Relaxed structures: Mo4Se5S3

In Mo4Se5S3, every Mo atom was replaced by Zr, Ta or Re. Each began in the structure of Mo4Se5S3, and the atoms and the lattice relaxed within its symmetry.

Zr4Se5S3 (Cm), relaxed in r2SCAN+D3(BJ) (VASP):
{"group": "Cm", "cell": {"a": 12.607, "b": 7.283, "c": 7.658, "beta": 123.57}, "sites": [["S", "2a", 0.0836, 0, 0.7603], ["S", "4b", 0.4963, 0.2516, 0.2443], ["Se", "2a", 0.0752, 0.5, 0.7374], ["Se", "2a", 0.2583, 0, 0.2663], ["Se", "2a", 0.2589, 0.5, 0.2629], ["Se", "4b", 0.3315, 0.2489, 0.7382], ["Zr", "2a", 0.0046, 0, 0.0148], ["Zr", "2a", 0.0072, 0.5, 0.0261], ["Zr", "4b", 0.2463, 0.2478, 0.9875]]}

Zr4Se5S3 (Cm), relaxed in rev-vdW-DF2 (VASP):
{"group": "Cm", "cell": {"a": 12.577, "b": 7.267, "c": 7.628, "beta": 123.79}, "sites": [["S", "2a", 0.0808, 0, 0.7556], ["S", "4b", 0.4972, 0.2518, 0.249], ["Se", "2a", 0.0722, 0.5, 0.732], ["Se", "2a", 0.2605, 0, 0.2694], ["Se", "2a", 0.2615, 0.5, 0.2664], ["Se", "4b", 0.331, 0.249, 0.7348], ["Zr", "2a", 0.0058, 0, 0.0189], ["Zr", "2a", 0.0092, 0.5, 0.0322], ["Zr", "4b", 0.2448, 0.2476, 0.983]]}

Ta4Se5S3 (Cm), relaxed in rev-vdW-DF2 (VASP):
{"group": "Cm", "cell": {"a": 11.778, "b": 6.81, "c": 7.502, "beta": 122.32}, "sites": [["S", "2a", 0.0837, 0, 0.7608], ["S", "4b", 0.0006, 0.2471, 0.2448], ["Se", "2a", 0.0799, 0.5, 0.7454], ["Se", "2a", 0.2565, 0.5, 0.2616], ["Se", "2a", 0.2598, 0, 0.2772], ["Se", "4b", 0.325, 0.2514, 0.7289], ["Ta", "2a", 0.0011, 0, 0.0032], ["Ta", "2a", 0.4945, 0, 0.0061], ["Ta", "4b", 0.2547, 0.2386, 0.0031]]}

Re4Se5S3 (Cm), unstable to distortion according to a learned potential, relaxed in r2SCAN+D3(BJ) (VASP):
{"group": "Cm", "cell": {"a": 11.322, "b": 6.534, "c": 7.434, "beta": 120.81}, "sites": [["Re", "2a", 0.0238, 0, 0.0036], ["Re", "2a", 0.4965, 0, 0.0038], ["Re", "4b", 0.2432, 0.2151, 0.0044], ["S", "2a", 0.0793, 0, 0.7389], ["S", "4b", 0.488, 0.2616, 0.2214], ["Se", "2a", 0.0923, 0.5, 0.7633], ["Se", "2a", 0.2534, 0.5, 0.2452], ["Se", "2a", 0.267, 0, 0.2962], ["Se", "4b", 0.3306, 0.2608, 0.7527]]}

Re4Se5S3 (Cm), unstable to distortion according to a learned potential, relaxed in rev-vdW-DF2 (VASP):
{"group": "Cm", "cell": {"a": 11.292, "b": 6.462, "c": 7.529, "beta": 120.95}, "sites": [["Re", "2a", 0.0275, 0, 0.0046], ["Re", "2a", 0.4873, 0, 0.0054], ["Re", "4b", 0.2487, 0.2133, 0.0045], ["S", "2a", 0.0774, 0, 0.7352], ["S", "4b", 0.4932, 0.2666, 0.2294], ["Se", "2a", 0.0875, 0.5, 0.7672], ["Se", "2a", 0.2492, 0.5, 0.2418], ["Se", "2a", 0.2721, 0, 0.3008], ["Se", "4b", 0.3256, 0.2664, 0.7426]]}

Zr4Se5S3 (Cm), held on the lattice of Mo4Se5S3, relaxed in r2SCAN+D3(BJ) (VASP):
{"group": "Cm", "cell": {"a": 11.258, "b": 6.505, "c": 7.453, "beta": 120.76}, "sites": [["S", "2a", 0.0774, 0, 0.7406], ["S", "4b", 0.0024, 0.2437, 0.2623], ["Se", "2a", 0.0682, 0.5, 0.7194], ["Se", "2a", 0.2613, 0, 0.2777], ["Se", "2a", 0.2698, 0.5, 0.2885], ["Se", "4b", 0.3241, 0.2456, 0.72], ["Zr", "2a", 0.0004, 0, 0.0012], ["Zr", "2a", 0.0131, 0.5, 0.0393], ["Zr", "4b", 0.2464, 0.2489, 0.9884]]}

Zr4Se5S3 (Cm), held on the lattice of Mo4Se5S3, relaxed in rev-vdW-DF2 (VASP):
{"group": "Cm", "cell": {"a": 11.258, "b": 6.506, "c": 7.456, "beta": 120.74}, "sites": [["S", "2a", 0.077, 0, 0.7399], ["S", "4b", 0.0041, 0.245, 0.2652], ["Se", "2a", 0.0675, 0.5, 0.7117], ["Se", "2a", 0.2635, 0, 0.2841], ["Se", "2a", 0.2707, 0.5, 0.2939], ["Se", "4b", 0.3217, 0.2456, 0.7136], ["Zr", "2a", 0.0004, 0, 0.0029], ["Zr", "2a", 0.0114, 0.5, 0.0353], ["Zr", "4b", 0.2469, 0.2491, 0.9912]]}
